Computed properties of V12GaCoRh2 (Fm-3)

This crystal was modelled from V3Ir (Pm-3n) by making a 1 + 1 superlattice of Ir and Ga (111) planes, then replacing Ir by Rh, then replacing 50% of the Ga by Co in an ordered pattern.

How was it computed?
The geometry is from r2SCAN (VASP, 500 eV cutoff) under symmetry constraints. Values from PBEsol (Quantum ESPRESSO) and the machine-learned potential MACE-MPA-0 follow a separate relaxation.

Computing times, on virtual CPUs of a shared Intel Xeon server
Method | k-points | One run
r2SCAN (VASP) | 7×7×7 | not given
r2SCAN (GPAW) | 7×7×7 | 13 min on 8 CPUs
PBEsol (Quantum ESPRESSO) | 7×7×7 | not given
MS-PBEl (VASP) | 7×7×7 | not given
MACE-MPA-0 | n/a | under 1 s on 1 CPU
One run is the wall time to compute the 16-atom cell from scratch, at fixed geometry with those k-points, plus any analysis of its bands, orbitals and charges, which differs between methods.

The properties listed below are for a state with no moment on Co. The density of states is a broadened average over interpolated bands, and can be 20% or more from the value at the Fermi level itself.

What does the calculation predict?
Property | r2SCAN | PBEsol | MACE-MPA-0
Formation energy (eV/atom) | −0.274 | −0.274 | −0.254
Volume per atom (Å³) | 13.16 | 12.87 | 13.17
Bulk modulus (GPa) | n/a | n/a | 168
Density of states within 0.4 eV of E_F (states/eV per atom) | 1.02 | 1.10 | n/a

It has no band gap in r2SCAN, and the states at the Fermi level are mainly V d.

What is known of its stability?
At 0 K, MACE-MPA-0 finds no imaginary vibration at the zone centre. Its r2SCAN energy of mixing from V6GaRh and V6CoRh in the Pm-3 structure is +7 meV/atom.

Where are the atoms?
The crystal is cubic (Fm-3). Its primitive cell in extended XYZ format, in Å:
16
Lattice="-3.3392 1.9279 -5.4528 3.3392 1.9279 -5.4528 3.3392 -5.7836 0" pbc="T T T"
V 0.813 -2.425 -3.43
V 0.862 1.458 -6.117
V 2.526 0.497 -7.476
V 2.478 -3.386 -4.789
V 5.033 -1.945 -4.789
V 1.645 0.011 -2.023
V 1.645 -1.911 -0.664
V 5.033 -3.867 -3.43
V 2.507 -0.453 -4.789
V 2.507 -4.364 -2.023
V 0.832 -1.475 -6.117
V 0.832 2.436 -8.883
Co 0 0 0
Ga 3.339 -1.928 -2.726
Rh 3.339 -1.928 -6.816
Rh 0 0 -4.09